Relaxed structures: Ta2Mo2C3

One point defect at a time was put into Ta2Mo2C3: Mo vacancy; Ta-on-Mo antisite; Ta vacancy. The perfect cell has 28 atoms. Its lattice was held, and the atoms relaxed.

Ta2Mo2C3 (P-1), relaxed in r2SCAN:
{"group": "P-1", "cell": {"a": 3.096, "b": 5.355, "c": 5.368, "alpha": 101.21, "beta": 106.76, "gamma": 90.0}, "sites": [["C", "1a", 0, 0, 0], ["C", "2i", 0.2512, 0.7559, 0.5024], ["Mo", "2i", 0.137, 0.3673, 0.2742], ["Ta", "2i", 0.3774, 0.1289, 0.7547]]}

Ta2Mo2C3 (P-1), relaxed in PBEsol:
{"group": "P-1", "cell": {"a": 3.082, "b": 5.319, "c": 5.341, "alpha": 101.28, "beta": 106.77, "gamma": 90.0}, "sites": [["C", "1a", 0, 0, 0], ["C", "2i", 0.2512, 0.7539, 0.5024], ["Mo", "2i", 0.1364, 0.3655, 0.273], ["Ta", "2i", 0.3771, 0.1292, 0.754]]}

A neutral Mo vacancy in Ta2Mo2C3 (P-1), 28-atom cell, relaxed in r2SCAN:
27
Lattice="4.0425 -1.5478 5.2511 5.1397 4.6434 0.0094 -1.0972 6.1912 5.2418" pbc="T T T"
C 0.019 0.023 0.029
Ta 3.77 3.152 0.616
C 2.319 1.586 1.317
Mo 1.046 3.114 1.908
Mo 3.018 1.515 3.303
Mo 2.95 4.653 3.375
C 1.723 3.066 3.95
C 6.884 4.643 3.944
C 1.748 6.216 3.97
Ta 5.46 3.104 4.595
Ta 0.276 4.675 4.609
Ta 5.457 6.168 4.595
C 4.021 4.641 5.23
C 4.056 1.526 5.251
C 4.042 7.742 5.268
Ta 2.655 3.057 5.898
Ta 7.828 4.615 5.925
Ta 2.602 6.206 5.964
C 1.195 4.624 6.542
C 6.33 6.177 6.547
C 6.354 3.103 6.554
Mo 5.022 4.643 7.17
Mo 5.087 7.72 7.16
Mo 1.914 4.655 8.498
Mo 7.108 6.195 8.579
C 5.785 7.745 9.193
Ta 4.337 6.166 9.861

A neutral Mo vacancy in Ta2Mo2C3 (P-1), 28-atom cell, relaxed in PBEsol:
27
Lattice="4.0203 -1.541 5.2128 5.1142 4.623 0.0073 -1.0938 6.164 5.2055" pbc="T T T"
C 0.021 0.02 0.03
Ta 3.75 3.133 0.623
C 2.293 1.57 1.314
Mo 1.034 3.1 1.891
Mo 3.01 1.519 3.284
Mo 2.945 4.628 3.349
C 1.717 3.058 3.918
C 6.852 4.623 3.894
C 1.736 6.185 3.934
Ta 5.433 3.091 4.554
Ta 0.275 4.651 4.572
Ta 5.43 6.14 4.556
C 4.032 1.525 5.213
C 4.001 4.621 5.197
C 4.019 7.705 5.226
Ta 2.636 3.05 5.863
Ta 7.783 4.597 5.878
Ta 2.587 6.174 5.917
C 6.317 3.09 6.51
C 1.174 4.613 6.506
C 6.299 6.149 6.503
Mo 4.996 4.624 7.115
Mo 5.052 7.684 7.105
Mo 1.909 4.631 8.45
Mo 7.066 6.164 8.521
C 5.758 7.709 9.123
Ta 4.314 6.144 9.784

A neutral Ta-on-Mo antisite in Ta2Mo2C3 (P-1), 28-atom cell, relaxed in r2SCAN:
28
Lattice="4.0425 -1.5478 5.2511 5.1397 4.6434 0.0094 -1.0972 6.1912 5.2418" pbc="T T T"
Ta 3.721 3.084 0.69
C 2.29 1.529 1.282
Mo 0.994 3.101 1.928
Ta 6.096 4.642 1.949
Mo 3.061 1.563 3.33
Mo 3.047 4.645 3.325
C 1.763 3.095 3.969
C 6.907 4.642 3.979
C 1.756 6.195 3.957
Ta 0.299 4.639 4.547
Ta 5.446 3.097 4.58
Ta 5.45 6.19 4.588
C 4.043 7.739 5.247
C 4.046 1.55 5.256
C 4.042 4.641 5.255
Ta 2.634 3.104 5.939
Ta 7.774 4.647 5.917
Ta 2.643 6.189 5.909
C 6.325 3.097 6.541
C 1.188 4.657 6.519
C 6.332 6.193 6.54
Mo 5.039 4.643 7.182
Mo 5.036 7.734 7.182
Mo 1.968 4.624 8.576
Mo 7.088 6.197 8.57
C 5.804 7.739 9.218
Ta 4.356 6.196 9.811
C 2.948 4.643 10.49

A neutral Ta-on-Mo antisite in Ta2Mo2C3 (P-1), 28-atom cell, relaxed in PBEsol:
28
Lattice="4.0203 -1.541 5.2128 5.1142 4.623 0.0073 -1.0938 6.164 5.2055" pbc="T T T"
Ta 3.702 3.073 0.681
C 2.277 1.525 1.281
Mo 0.988 3.086 1.908
Ta 6.056 4.622 1.931
Mo 3.045 1.553 3.311
Mo 3.035 4.625 3.307
C 1.753 3.081 3.931
C 6.876 4.623 3.945
C 1.747 6.167 3.921
Ta 5.422 3.084 4.545
Ta 0.302 4.619 4.519
Ta 5.425 6.162 4.551
C 4.025 1.543 5.217
C 4.021 4.621 5.217
C 4.02 7.706 5.209
Ta 2.617 3.088 5.894
Ta 7.732 4.626 5.881
Ta 2.624 6.163 5.871
C 6.291 3.083 6.501
C 1.179 4.634 6.481
C 6.295 6.167 6.501
Mo 5.009 4.623 7.122
Mo 5.005 7.701 7.121
Mo 1.95 4.609 8.516
Mo 7.052 6.168 8.516
C 5.771 7.705 9.14
Ta 4.332 6.167 9.74
C 2.926 4.623 10.407

A neutral Ta vacancy in Ta2Mo2C3 (P-1), 28-atom cell, relaxed in r2SCAN:
27
Lattice="4.0425 -1.5478 5.2511 5.1397 4.6434 0.0094 -1.0972 6.1912 5.2418" pbc="T T T"
Ta 3.734 3.064 0.708
C 2.299 1.556 1.32
Mo 0.951 3.117 1.939
Mo 6.151 4.646 1.935
Mo 3.021 1.585 3.322
Mo 3.072 4.664 3.37
C 1.754 6.2 3.9
C 1.754 3.111 3.966
C 6.899 4.643 3.956
Ta 5.46 3.058 4.559
Ta 0.383 4.704 4.596
Ta 5.387 6.193 4.595
C 4.039 1.543 5.241
C 4.033 4.639 5.236
C 4.034 7.74 5.26
Ta 2.612 3.12 5.93
Ta 7.777 4.648 5.927
C 6.335 3.089 6.544
C 6.305 6.198 6.544
C 1.217 4.646 6.56
Mo 5.033 4.612 7.073
Mo 4.973 7.746 7.125
Mo 1.915 4.611 8.543
Mo 7.125 6.167 8.646
C 5.824 7.718 9.213
Ta 4.416 6.158 9.858
C 2.955 4.649 10.482

A neutral Ta vacancy in Ta2Mo2C3 (P-1), 28-atom cell, relaxed in PBEsol:
27
Lattice="4.0203 -1.541 5.2128 5.1142 4.623 0.0073 -1.0938 6.164 5.2055" pbc="T T T"
Ta 3.713 3.053 0.696
C 2.294 1.535 1.308
Mo 0.952 3.098 1.918
Mo 6.115 4.625 1.913
Mo 3.007 1.57 3.3
Mo 3.05 4.642 3.341
C 1.745 3.095 3.929
C 6.862 4.622 3.921
C 1.753 6.17 3.884
Ta 5.428 3.052 4.528
Ta 0.369 4.675 4.556
Ta 5.368 6.166 4.559
C 4.017 1.536 5.204
C 4.002 4.629 5.204
C 4.007 7.699 5.225
Ta 2.598 3.105 5.887
Ta 7.734 4.627 5.886
C 6.297 3.076 6.503
C 1.212 4.636 6.511
C 6.274 6.171 6.506
Mo 5.003 4.596 7.034
Mo 4.958 7.714 7.078
Mo 1.91 4.596 8.488
Mo 7.08 6.142 8.572
C 5.787 7.687 9.137
Ta 4.385 6.133 9.782
C 2.933 4.627 10.41
